Relaxed structures: Ga2O3

Shear strain was applied to Ga2O3 between [11-20] and [1-100]. The strain is the decrease of the right angle between them, in hundredths of a radian. Only the atoms relaxed in the strained cells.

Ga2O3 (R-3c), +2.25% shear strain between [11-20] and [1-100], relaxed in r2SCAN (VASP):
{"group": "P-1", "cell": {"a": 4.949, "b": 4.998, "c": 5.323, "alpha": 62.39, "beta": 62.5, "gamma": 60.97}, "sites": [["Ga", "2i", 0.1435, 0.1473, 0.5656], ["Ga", "2i", 0.3538, 0.3539, 0.9346], ["O", "2i", 0.0534, 0.7502, 0.7505], ["O", "2i", 0.2504, 0.5527, 0.251], ["O", "2i", 0.4466, 0.0527, 0.7505]]}

Ga2O3 (R-3c), +2.25% shear strain between [11-20] and [1-100], relaxed in PBEsol (VASP):
{"group": "P-1", "cell": {"a": 4.957, "b": 5.006, "c": 5.321, "alpha": 62.34, "beta": 62.44, "gamma": 60.97}, "sites": [["Ga", "2i", 0.1428, 0.1465, 0.5676], ["Ga", "2i", 0.3546, 0.3548, 0.9324], ["O", "2i", 0.0527, 0.7502, 0.7505], ["O", "2i", 0.2503, 0.5522, 0.251], ["O", "2i", 0.447, 0.0524, 0.7505]]}

Ga2O3 (R-3c), +4.5% shear strain between [11-20] and [1-100], relaxed in r2SCAN (VASP):
{"group": "P-1", "cell": {"a": 4.901, "b": 4.999, "c": 5.308, "alpha": 62.7, "beta": 62.91, "gamma": 61.95}, "sites": [["Ga", "2i", 0.1422, 0.1495, 0.5656], ["Ga", "2i", 0.3527, 0.3529, 0.9346], ["O", "2i", 0.0534, 0.7504, 0.7509], ["O", "2i", 0.2506, 0.5521, 0.2521], ["O", "2i", 0.4464, 0.0523, 0.7512]]}

Ga2O3 (R-3c), +4.5% shear strain between [11-20] and [1-100], relaxed in PBEsol (VASP):
{"group": "P-1", "cell": {"a": 4.908, "b": 5.007, "c": 5.306, "alpha": 62.64, "beta": 62.85, "gamma": 61.95}, "sites": [["Ga", "2i", 0.1415, 0.1488, 0.5676], ["Ga", "2i", 0.3534, 0.3535, 0.9325], ["O", "2i", 0.0528, 0.7504, 0.7509], ["O", "2i", 0.2506, 0.5517, 0.252], ["O", "2i", 0.4467, 0.052, 0.7511]]}

Ga2O3 (R-3c), +6.75% shear strain between [11-20] and [1-100], relaxed in r2SCAN (VASP):
{"group": "P-1", "cell": {"a": 4.853, "b": 5.001, "c": 5.293, "alpha": 63.0, "beta": 63.33, "gamma": 62.93}, "sites": [["Ga", "2i", 0.1406, 0.1519, 0.5657], ["Ga", "2i", 0.3515, 0.3515, 0.9347], ["O", "2i", 0.0536, 0.7508, 0.7512], ["O", "2i", 0.2509, 0.5515, 0.2531], ["O", "2i", 0.446, 0.0519, 0.7518]]}

Ga2O3 (R-3c), +6.75% shear strain between [11-20] and [1-100], relaxed in PBEsol (VASP):
{"group": "P-1", "cell": {"a": 4.86, "b": 5.009, "c": 5.291, "alpha": 62.95, "beta": 63.27, "gamma": 62.93}, "sites": [["Ga", "2i", 0.14, 0.1512, 0.5676], ["Ga", "2i", 0.3522, 0.3521, 0.9327], ["O", "2i", 0.0529, 0.7507, 0.7512], ["O", "2i", 0.2509, 0.5512, 0.2529], ["O", "2i", 0.4464, 0.0518, 0.7517]]}
